Relaxed structures: HfSiO4

In HfSiO4 at 2.5 GPa, every Hf atom was replaced by Ge or Zr. Each began in the structure of HfSiO4, and the atoms and the lattice relaxed at 2.5 GPa within its symmetry.

HfSiO4 (P-421m), at 2.5 GPa, relaxed in r2SCAN+rVV10 (VASP):
{"group": "P-42_1m", "cell": {"a": 4.457, "c": 5.942}, "sites": [["Hf", "2c", 0, 0.5, 0.6336], ["O", "4e", 0.1817, 0.6817, 0.3394], ["O", "4e", 0.205, 0.705, 0.899], ["Si", "2c", 0, 0.5, 0.1117]]}

GeSiO4 (P-421m), at 2.5 GPa, relaxed in r2SCAN (VASP):
{"group": "P-42_1m", "cell": {"a": 4.279, "c": 5.552}, "sites": [["Ge", "2c", 0, 0.5, 0.6292], ["O", "4e", 0.1898, 0.6898, 0.3634], ["O", "4e", 0.1987, 0.6987, 0.8865], ["Si", "2c", 0, 0.5, 0.1207]]}

GeSiO4 (P-421m), at 2.5 GPa, relaxed in PBEsol (GPAW):
{"group": "P-42_1m", "cell": {"a": 4.302, "c": 5.587}, "sites": [["Ge", "2c", 0, 0.5, 0.629], ["O", "4e", 0.1897, 0.6897, 0.3635], ["O", "4e", 0.1986, 0.6986, 0.8864], ["Si", "2c", 0, 0.5, 0.1207]]}

ZrSiO4 (P-421m), at 2.5 GPa, relaxed in r2SCAN (VASP):
{"group": "P-42_1m", "cell": {"a": 4.484, "c": 6.018}, "sites": [["O", "4e", 0.1803, 0.6803, 0.3353], ["O", "4e", 0.2042, 0.7042, 0.9013], ["Si", "2c", 0, 0.5, 0.1099], ["Zr", "2c", 0, 0.5, 0.6341]]}

ZrSiO4 (P-421m), at 2.5 GPa, relaxed in PBEsol (GPAW):
{"group": "P-42_1m", "cell": {"a": 4.486, "c": 6.003}, "sites": [["O", "4e", 0.1815, 0.6815, 0.3373], ["O", "4e", 0.2042, 0.7042, 0.8989], ["Si", "2c", 0, 0.5, 0.1102], ["Zr", "2c", 0, 0.5, 0.6327]]}

ZrSiO4 (P-421m), at 2.5 GPa, relaxed in r2SCAN+rVV10 (VASP):
{"group": "P-42_1m", "cell": {"a": 4.472, "c": 6.015}, "sites": [["O", "4e", 0.1804, 0.6804, 0.3352], ["O", "4e", 0.2048, 0.7048, 0.9011], ["Si", "2c", 0, 0.5, 0.1095], ["Zr", "2c", 0, 0.5, 0.6336]]}
